Relaxed structures: Ni4ZnO5

Biaxial strain was applied to Ni4ZnO5 in the (001) plane. Positive strain is tensile. Indices refer to the conventional cell of the ordered crystal (Immm). On the cubic axes of the simpler crystal in which Ni and Zn aren't told apart, (001) is of the type {110}. The atoms and the rest of the lattice relaxed, so that the only stress is the imposed one.

Ni4ZnO5 (Immm), spin-polarized, relaxed in PBE (VASP):
{"group": "Immm", "cell": {"a": 3.009, "b": 4.239, "c": 15.019}, "sites": [["Ni", "4i", 0, 0, 0.2003], ["Ni", "4i", 0, 0, 0.3983], ["O", "2d", 0, 0.5, 0], ["O", "4j", 0, 0.5, 0.1986], ["O", "4j", 0, 0.5, 0.3965], ["Zn", "2a", 0, 0, 0]]}

Ni4ZnO5 (Immm), +1% biaxial strain in the (001) plane, spin-polarized, relaxed in PBE (VASP):
{"group": "Immm", "cell": {"a": 3.039, "b": 4.281, "c": 14.862}, "sites": [["Ni", "4i", 0, 0, 0.2003], ["Ni", "4i", 0, 0, 0.3984], ["O", "2d", 0, 0.5, 0], ["O", "4j", 0, 0.5, 0.1985], ["O", "4j", 0, 0.5, 0.3965], ["Zn", "2a", 0, 0, 0]]}

Ni4ZnO5 (Immm), +2% biaxial strain in the (001) plane, spin-polarized, relaxed in PBE (VASP):
{"group": "Immm", "cell": {"a": 3.069, "b": 4.323, "c": 14.712}, "sites": [["Ni", "4i", 0, 0, 0.2004], ["Ni", "4i", 0, 0, 0.3985], ["O", "2d", 0, 0.5, 0], ["O", "4j", 0, 0.5, 0.1985], ["O", "4j", 0, 0.5, 0.3966], ["Zn", "2a", 0, 0, 0]]}

Ni4ZnO5 (Immm), +3% biaxial strain in the (001) plane, spin-polarized, relaxed in PBE (VASP):
{"group": "Immm", "cell": {"a": 3.099, "b": 4.366, "c": 14.572}, "sites": [["Ni", "4i", 0, 0, 0.2004], ["Ni", "4i", 0, 0, 0.3986], ["O", "2d", 0, 0.5, 0], ["O", "4j", 0, 0.5, 0.1984], ["O", "4j", 0, 0.5, 0.3966], ["Zn", "2a", 0, 0, 0]]}

Ni4ZnO5 (Immm), +3% biaxial strain in the (001) plane, other dimensions held, spin-polarized, relaxed in PBE (VASP):
{"group": "Immm", "cell": {"a": 3.099, "b": 4.366, "c": 15.019}, "sites": [["Ni", "4i", 0, 0, 0.2], ["Ni", "4i", 0, 0, 0.3982], ["O", "2d", 0, 0.5, 0], ["O", "4j", 0, 0.5, 0.1984], ["O", "4j", 0, 0.5, 0.3964], ["Zn", "2a", 0, 0, 0]]}
